Relaxed structures: Ge3C

Biaxial strain was applied to Ge3C in the (0001) plane. Positive strain is tensile. Indices refer to the conventional cell of the ordered crystal (R-3m). On the cubic axes of the simpler crystal in which C and Ge aren't told apart, (0001) is of the type {111}. The atoms and the rest of the lattice relaxed, so that the only stress is the imposed one.

Ge3C (R-3m), relaxed in HISS (our DFT code):
{"group": "R-3m", "cell": {"a": 3.603, "c": 35.88}, "sites": [["C", "6c", 0, 0, 0.2172], ["Ge", "6c", 0, 0, 0.0332], ["Ge", "6c", 0, 0, 0.2724], ["Ge", "6c", 0, 0, 0.4659]]}

Ge3C (R-3m), +0.8% biaxial strain in the (0001) plane, relaxed in r2SCAN (our DFT code):
{"group": "R-3m", "cell": {"a": 3.67, "c": 36.03}, "sites": [["C", "6c", 0, 0, 0.2173], ["Ge", "6c", 0, 0, 0.0333], ["Ge", "6c", 0, 0, 0.2725], ["Ge", "6c", 0, 0, 0.4658]]}

Ge3C (R-3m), +0.8% biaxial strain in the (0001) plane, relaxed in PBEsol (our DFT code):
{"group": "R-3m", "cell": {"a": 3.656, "c": 36.071}, "sites": [["C", "6c", 0, 0, 0.2169], ["Ge", "6c", 0, 0, 0.0332], ["Ge", "6c", 0, 0, 0.272], ["Ge", "6c", 0, 0, 0.4658]]}

Ge3C (R-3m), +0.8% biaxial strain in the (0001) plane, relaxed in HSE06 (our DFT code):
{"group": "R-3m", "cell": {"a": 3.661, "c": 36.075}, "sites": [["C", "6c", 0, 0, 0.2171], ["Ge", "6c", 0, 0, 0.0333], ["Ge", "6c", 0, 0, 0.2723], ["Ge", "6c", 0, 0, 0.4658]]}

Ge3C (R-3m), +0.8% biaxial strain in the (0001) plane, relaxed in HISS (our DFT code):
{"group": "R-3m", "cell": {"a": 3.632, "c": 35.792}, "sites": [["C", "6c", 0, 0, 0.2173], ["Ge", "6c", 0, 0, 0.0334], ["Ge", "6c", 0, 0, 0.2726], ["Ge", "6c", 0, 0, 0.4659]]}

Ge3C (R-3m), +0.8% biaxial strain in the (0001) plane, relaxed in LDA (CP2K):
{"group": "R-3m", "cell": {"a": 3.6, "c": 35.519}, "sites": [["C", "6c", 0, 0, 0.2173], ["Ge", "6c", 0, 0, 0.0333], ["Ge", "6c", 0, 0, 0.2725], ["Ge", "6c", 0, 0, 0.466]]}

Ge3C (R-3m), +1.6% biaxial strain in the (0001) plane, relaxed in r2SCAN (our DFT code):
{"group": "R-3m", "cell": {"a": 3.699, "c": 35.941}, "sites": [["C", "6c", 0, 0, 0.2173], ["Ge", "6c", 0, 0, 0.0334], ["Ge", "6c", 0, 0, 0.2727], ["Ge", "6c", 0, 0, 0.4657]]}

Ge3C (R-3m), +1.6% biaxial strain in the (0001) plane, relaxed in PBEsol (our DFT code):
{"group": "R-3m", "cell": {"a": 3.685, "c": 35.965}, "sites": [["C", "6c", 0, 0, 0.2169], ["Ge", "6c", 0, 0, 0.0334], ["Ge", "6c", 0, 0, 0.2722], ["Ge", "6c", 0, 0, 0.4657]]}

Ge3C (R-3m), +1.6% biaxial strain in the (0001) plane, relaxed in HSE06 (our DFT code):
{"group": "R-3m", "cell": {"a": 3.69, "c": 35.986}, "sites": [["C", "6c", 0, 0, 0.2171], ["Ge", "6c", 0, 0, 0.0335], ["Ge", "6c", 0, 0, 0.2724], ["Ge", "6c", 0, 0, 0.4657]]}

Ge3C (R-3m), +1.6% biaxial strain in the (0001) plane, relaxed in HISS (our DFT code):
{"group": "R-3m", "cell": {"a": 3.66, "c": 35.709}, "sites": [["C", "6c", 0, 0, 0.2173], ["Ge", "6c", 0, 0, 0.0335], ["Ge", "6c", 0, 0, 0.2728], ["Ge", "6c", 0, 0, 0.4658]]}

Ge3C (R-3m), +1.6% biaxial strain in the (0001) plane, relaxed in LDA (CP2K):
{"group": "R-3m", "cell": {"a": 3.628, "c": 35.423}, "sites": [["C", "6c", 0, 0, 0.2173], ["Ge", "6c", 0, 0, 0.0335], ["Ge", "6c", 0, 0, 0.2727], ["Ge", "6c", 0, 0, 0.4659]]}

Ge3C (R-3m), +2.4% biaxial strain in the (0001) plane, relaxed in r2SCAN (our DFT code):
{"group": "R-3m", "cell": {"a": 3.728, "c": 35.855}, "sites": [["C", "6c", 0, 0, 0.2173], ["Ge", "6c", 0, 0, 0.0336], ["Ge", "6c", 0, 0, 0.2729], ["Ge", "6c", 0, 0, 0.4656]]}

Ge3C (R-3m), +2.4% biaxial strain in the (0001) plane, relaxed in PBEsol (our DFT code):
{"group": "R-3m", "cell": {"a": 3.714, "c": 35.865}, "sites": [["C", "6c", 0, 0, 0.2169], ["Ge", "6c", 0, 0, 0.0335], ["Ge", "6c", 0, 0, 0.2724], ["Ge", "6c", 0, 0, 0.4656]]}

Ge3C (R-3m), +2.4% biaxial strain in the (0001) plane, relaxed in HSE06 (our DFT code):
{"group": "R-3m", "cell": {"a": 3.719, "c": 35.901}, "sites": [["C", "6c", 0, 0, 0.2172], ["Ge", "6c", 0, 0, 0.0336], ["Ge", "6c", 0, 0, 0.2726], ["Ge", "6c", 0, 0, 0.4656]]}

Ge3C (R-3m), +2.4% biaxial strain in the (0001) plane, relaxed in HISS (our DFT code):
{"group": "R-3m", "cell": {"a": 3.689, "c": 35.628}, "sites": [["C", "6c", 0, 0, 0.2173], ["Ge", "6c", 0, 0, 0.0336], ["Ge", "6c", 0, 0, 0.2729], ["Ge", "6c", 0, 0, 0.4657]]}

Ge3C (R-3m), +2.4% biaxial strain in the (0001) plane, relaxed in LDA (CP2K):
{"group": "R-3m", "cell": {"a": 3.657, "c": 35.334}, "sites": [["C", "6c", 0, 0, 0.2173], ["Ge", "6c", 0, 0, 0.0336], ["Ge", "6c", 0, 0, 0.2728], ["Ge", "6c", 0, 0, 0.4658]]}

Ge3C (R-3m), +2.4% biaxial strain in the (0001) plane, other dimensions held, relaxed in r2SCAN (our DFT code):
{"group": "R-3m", "cell": {"a": 3.728, "c": 36.121}, "sites": [["C", "6c", 0, 0, 0.2175], ["Ge", "6c", 0, 0, 0.0335], ["Ge", "6c", 0, 0, 0.2728], ["Ge", "6c", 0, 0, 0.4656]]}

Ge3C (R-3m), +2.4% biaxial strain in the (0001) plane, other dimensions held, relaxed in PBEsol (our DFT code):
{"group": "R-3m", "cell": {"a": 3.714, "c": 36.182}, "sites": [["C", "6c", 0, 0, 0.2171], ["Ge", "6c", 0, 0, 0.0335], ["Ge", "6c", 0, 0, 0.2723], ["Ge", "6c", 0, 0, 0.4657]]}

Ge3C (R-3m), +2.4% biaxial strain in the (0001) plane, other dimensions held, relaxed in HSE06 (our DFT code):
{"group": "R-3m", "cell": {"a": 3.719, "c": 36.161}, "sites": [["C", "6c", 0, 0, 0.2173], ["Ge", "6c", 0, 0, 0.0335], ["Ge", "6c", 0, 0, 0.2725], ["Ge", "6c", 0, 0, 0.4656]]}

Ge3C (R-3m), +2.4% biaxial strain in the (0001) plane, other dimensions held, relaxed in HISS (our DFT code):
{"group": "R-3m", "cell": {"a": 3.689, "c": 35.882}, "sites": [["C", "6c", 0, 0, 0.2175], ["Ge", "6c", 0, 0, 0.0336], ["Ge", "6c", 0, 0, 0.2729], ["Ge", "6c", 0, 0, 0.4657]]}

Ge3C (R-3m), +2.4% biaxial strain in the (0001) plane, other dimensions held, relaxed in LDA (CP2K):
{"group": "R-3m", "cell": {"a": 3.657, "c": 35.64}, "sites": [["C", "6c", 0, 0, 0.2175], ["Ge", "6c", 0, 0, 0.0335], ["Ge", "6c", 0, 0, 0.2728], ["Ge", "6c", 0, 0, 0.4658]]}
